Relaxed structures: MgBe2S3

Films of MgBe2S3 with (010) faces were cut to different thicknesses. Each has the bulk's composition, and bare surfaces. Indices refer to the conventional cell of the ordered crystal (Cc). On the cubic axes of the simpler crystal in which Be and Mg aren't told apart, (010) is of the type {110}. The in-plane lattice was held at the bulk's, and all atoms relaxed.

The (010) surface of MgBe2S3 (Cc), 5.5 Å film, relaxed in HSE06 (VASP):
12
Lattice="6.1827 -0.0012 0 -1.955 5.9294 0 0 0 16.7175" pbc="T T F"
S 2.245 0.877 6.549
S 4.155 3.544 6.532
Mg -1.868 5.885 6.786
Be 2.331 2.838 6.932
S 0.96 3.849 8.1
Be 3.007 0.102 8.365
Be 5.121 3.066 8.353
S 5.029 0.883 8.618
Be -1.737 5.804 9.786
Mg 2.201 2.92 9.932
S 2.041 0.58 10.186
S 4.359 3.841 10.168

The (010) surface of MgBe2S3 (Cc), 5.5 Å film, relaxed in PBEsol (VASP):
12
Lattice="6.1599 0.0001 0 -1.9467 5.9188 0 0 0 16.7175" pbc="T T F"
S 2.248 0.873 6.544
S 4.149 3.529 6.52
Mg -1.864 5.874 6.802
Be 2.323 2.834 6.933
S 0.948 3.852 8.083
Be 2.99 0.106 8.367
Be 5.097 3.066 8.351
S 5.001 0.893 8.634
Be -1.73 5.794 9.785
Mg 2.189 2.915 9.916
S 2.043 0.57 10.197
S 4.354 3.832 10.174

The (010) surface of MgBe2S3 (Cc), 5.5 Å film, relaxed in r2SCAN (VASP):
12
Lattice="6.2057 -0.0058 0 -1.9668 5.9479 0 0 0 16.7175" pbc="T T F"
S 2.247 0.875 6.544
S 4.168 3.558 6.527
Mg -1.886 5.909 6.771
Be 2.343 2.841 6.928
S 0.967 3.854 8.104
Be 3.019 0.099 8.364
Be 5.139 3.07 8.353
S 5.053 0.877 8.614
Be -1.743 5.818 9.79
Mg 2.2 2.933 9.946
S 2.048 0.587 10.19
S 4.366 3.846 10.174

The (010) surface of MgBe2S3 (Cc), 10.9 Å film, relaxed in HSE06 (VASP):
24
Lattice="6.1827 -0.0012 0 -1.955 5.9294 0 0 0 22.1872" pbc="T T F"
S 4.195 3.505 6.453
S 2.287 0.848 6.593
Mg -1.789 5.807 6.878
Be 2.397 2.807 6.973
S 1.009 3.817 8.107
Be 5.174 3.018 8.229
Be 3.08 0.07 8.35
S 5.064 0.89 8.601
S 4.285 3.876 9.962
Mg 2.05 3.011 10.146
Be 6.171 0.028 10.215
S 2.058 0.582 10.179
Be 3.079 0.029 11.973
S 5.149 0.582 12.009
Mg 5.142 3.01 12.041
S 1.193 3.877 12.225
S 1.972 0.89 13.587
Be -0.011 0.071 13.837
Be 2.083 3.018 13.958
S 4.1 3.816 14.08
Be -0.694 2.807 15.215
Mg 1.303 5.807 15.309
S 5.378 0.847 15.595
S 1.104 3.506 15.734

The (010) surface of MgBe2S3 (Cc), 10.9 Å film, relaxed in PBEsol (VASP):
24
Lattice="6.1599 0.0001 0 -1.9467 5.9188 0 0 0 22.1872" pbc="T T F"
S 4.193 3.487 6.439
S 2.291 0.841 6.589
Mg -1.778 5.787 6.906
Be 2.396 2.8 6.983
S 1.002 3.818 8.101
Be 5.155 3.015 8.226
Be 3.067 0.072 8.354
S 5.038 0.9 8.619
S 4.267 3.878 9.953
Mg 2.031 3.008 10.147
Be 6.145 0.035 10.22
S 2.048 0.578 10.177
Be 3.065 0.035 11.967
S 5.128 0.578 12.01
Mg 5.11 3.008 12.04
S 1.187 3.878 12.234
S 1.958 0.9 13.568
Be -0.013 0.072 13.833
Be 2.075 3.015 13.961
S 4.082 3.818 14.087
Be -0.684 2.8 15.204
Mg 1.302 5.787 15.281
S 5.371 0.841 15.598
S 1.113 3.487 15.748

The (010) surface of MgBe2S3 (Cc), 10.9 Å film, relaxed in r2SCAN (VASP):
24
Lattice="6.2057 -0.0058 0 -1.9668 5.9479 0 0 0 22.1872" pbc="T T F"
S 4.206 3.52 6.443
S 2.288 0.846 6.576
Mg -1.807 5.833 6.853
Be 2.406 2.81 6.957
S 1.016 3.821 8.102
Be 5.192 3.023 8.222
Be 3.091 0.066 8.338
S 5.085 0.884 8.585
S 4.296 3.879 9.967
Mg 2.058 3.018 10.144
Be 6.195 0.023 10.212
S 2.067 0.589 10.175
Be 3.092 0.025 11.975
S 5.17 0.586 12.012
Mg 5.161 3.015 12.043
S 1.193 3.882 12.22
S 1.982 0.887 13.602
Be -0.012 0.069 13.85
Be 2.089 3.026 13.966
S 4.119 3.819 14.085
Be -0.697 2.813 15.23
Mg 1.296 5.83 15.334
S 5.391 0.843 15.611
S 1.104 3.523 15.744

The (010) surface of MgBe2S3 (Cc), 16.4 Å film, relaxed in HSE06 (VASP):
36
Lattice="6.1827 -0.0012 0 -1.955 5.9294 0 0 0 27.6569" pbc="T T F"
S 4.215 3.487 6.452
S 2.306 0.831 6.589
Mg -1.771 5.792 6.863
Be 2.416 2.79 6.971
S 1.028 3.801 8.106
Be -0.99 3.003 8.231
Be 3.099 0.054 8.348
S 5.083 0.871 8.586
S 4.309 3.856 9.969
Mg 2.072 2.995 10.144
Be 0.01 0.011 10.194
S 2.077 0.568 10.178
Be 3.096 0.019 11.983
S 5.159 0.578 11.972
Mg 5.164 2.998 12.067
S 1.206 3.871 12.22
S 1.991 0.878 13.595
Be -0.001 0.06 13.749
Be 2.113 3.024 13.908
S 4.104 3.842 14.062
S 5.275 0.905 15.437
Mg 3.051 0.034 15.59
Be -0.973 2.984 15.674
S 1.091 3.543 15.685
Mg 6.141 0.03 17.513
Be 2.124 2.975 17.463
S 4.191 3.532 17.479
S 2.196 0.892 17.688
S 1.015 3.836 19.07
Be -0.97 3.019 19.309
Be 3.079 0.038 19.426
S 5.097 0.835 19.551
Be -1.653 5.756 20.686
Mg 2.298 2.827 20.794
S 4.42 3.796 21.068
S 2.101 0.523 21.205

The (010) surface of MgBe2S3 (Cc), 16.4 Å film, relaxed in PBEsol (VASP):
36
Lattice="6.1599 0.0001 0 -1.9467 5.9188 0 0 0 27.6569" pbc="T T F"
S 4.213 3.469 6.442
S 2.311 0.825 6.59
Mg -1.759 5.771 6.892
Be 2.416 2.783 6.984
S 1.023 3.801 8.102
Be -0.985 2.998 8.231
Be 3.087 0.054 8.356
S 5.059 0.88 8.606
S 4.294 3.855 9.963
Mg 2.054 2.991 10.146
Be 0.008 0.015 10.201
S 2.069 0.561 10.182
Be 3.083 0.023 11.983
S 5.139 0.573 11.974
Mg 5.135 2.995 12.069
S 1.202 3.869 12.228
S 1.98 0.884 13.585
Be 0 0.06 13.748
Be 2.106 3.019 13.909
S 4.087 3.844 14.071
S 5.255 0.91 15.429
Mg 3.028 0.035 15.588
Be -0.971 2.982 15.674
S 1.086 3.532 15.683
Mg 6.107 0.031 17.511
Be 2.115 2.975 17.456
S 4.176 3.521 17.475
S 2.187 0.896 17.694
S 1.006 3.84 19.051
Be -0.966 3.014 19.301
Be 3.069 0.039 19.426
S 5.076 0.842 19.555
Be -1.637 5.743 20.673
Mg 2.294 2.812 20.765
S 4.417 3.784 21.067
S 2.107 0.509 21.215

The (010) surface of MgBe2S3 (Cc), 16.4 Å film, relaxed in r2SCAN (VASP):
36
Lattice="6.2057 -0.0058 0 -1.9668 5.9479 0 0 0 27.6569" pbc="T T F"
S 4.226 3.504 6.436
S 2.307 0.832 6.567
Mg -1.789 5.819 6.832
Be 2.424 2.796 6.95
S 1.035 3.806 8.096
Be -0.995 3.014 8.217
Be 3.109 0.051 8.329
S 5.104 0.867 8.565
S 4.32 3.859 9.967
Mg 2.08 3.001 10.135
Be 0.01 0.01 10.184
S 2.086 0.573 10.168
Be 3.107 0.015 11.978
S 5.179 0.581 11.968
Mg 5.184 3.001 12.06
S 1.206 3.875 12.208
S 2.001 0.873 13.602
Be -0.001 0.058 13.752
Be 2.118 3.029 13.905
S 4.12 3.844 14.055
S 5.292 0.898 15.449
Mg 3.064 0.03 15.597
Be -0.979 2.992 15.678
S 1.093 3.558 15.688
Mg 6.166 0.024 17.522
Be 2.13 2.981 17.473
S 4.205 3.544 17.489
S 2.201 0.888 17.69
S 1.018 3.844 19.092
Be -0.977 3.027 19.328
Be 3.091 0.038 19.44
S 5.121 0.829 19.561
Be -1.662 5.772 20.707
Mg 2.297 2.842 20.825
S 4.426 3.803 21.09
S 2.106 0.533 21.221
